AgMgSbO4 (I-4)

This crystal was modelled from AgZnPO4 (I-4) by replacing P by Sb, then replacing Zn by Mg.

How was it computed?
We optimised the atoms and lattice with plane-wave r2SCAN in our DFT code, keeping the symmetry. We then ran RPA@r2SCAN (VASP) on the result. For comparison we relaxed it with the hybrid HSE06 (our DFT code) and PBEsol (our DFT code).

Computing times, on virtual CPUs of a shared AMD EPYC server
Method | k-points | One run
r2SCAN (our DFT code) | 9×9×9 | 2 min on 1 CPU
PBEsol (our DFT code) | 9×9×9 | 66 s on 1 CPU
LAK (VASP) | 9×9×9 | not given
TM (VASP) | 9×9×9 | not given
HSE06 (our DFT code) | 9×9×9 | 71 s on 8 CPUs
HISS (our DFT code) | 9×9×9 | 81 s on 8 CPUs
HSE06 (VASP) | 8×8×8 | not given
RPA@r2SCAN (VASP) | n/a | not given
One run is the wall time to compute the 7-atom cell from scratch, at fixed geometry with those k-points, plus any analysis of its bands, orbitals and charges, which differs between methods. HSE06 (VASP) takes its exact exchange from every second k-point along each axis. The RPA's time for a cell covers about twenty starts of its program, on the primitive cell and several k-meshes, which count as one run.

Spin-orbit coupling is left out of the properties listed below, though the crystal holds Sb. The RPA's numerical error is about 5 meV per atom in a crystal with a clear gap and 15 in one without, or at times three times that, so it doesn't resolve smaller differences.

Where are the atoms?
Tetragonal, I-4 (No. 82), with a = 5.294 Å, c = 8.479 Å
O 8g (0.333, 0.236, 0.122)
Sb 2d (1/2, 0, 1/4)
Mg 2b (0, 0, 1/2)
Ag 2a (0, 0, 0)

Mg has 4 O at 1.95 Å; Ag has 4 O at 2.39 Å; Sb has 4 O at 1.88 Å.

What does the calculation predict?
Band gap (eV): r2SCAN gives 1.35, HSE06 gives 2.74, PBEsol gives 0.71
Formation energy (eV/atom): r2SCAN gives −1.469, HSE06 gives −1.376, PBEsol gives −1.320, RPA@r2SCAN gives −1.505
Volume per atom (Å³): r2SCAN gives 16.98, HSE06 gives 17.28, PBEsol gives 16.80
Bulk modulus (GPa): PBEsol gives 53
Harmonic-mean electron mass (m_e): r2SCAN gives 0.402, HSE06 gives 0.420, PBEsol gives 0.365
Shear modulus (GPa): PBEsol gives 10
Debye temperature from elasticity (K): PBEsol gives 194

In r2SCAN the gap is indirect; the valence edge is mainly Ag d and O p. The hybrid HISS in our DFT code disagrees on the band gap, giving 3.66 eV.

What is known of its stability?
At 0 K, r2SCAN finds no imaginary vibration at the zone centre.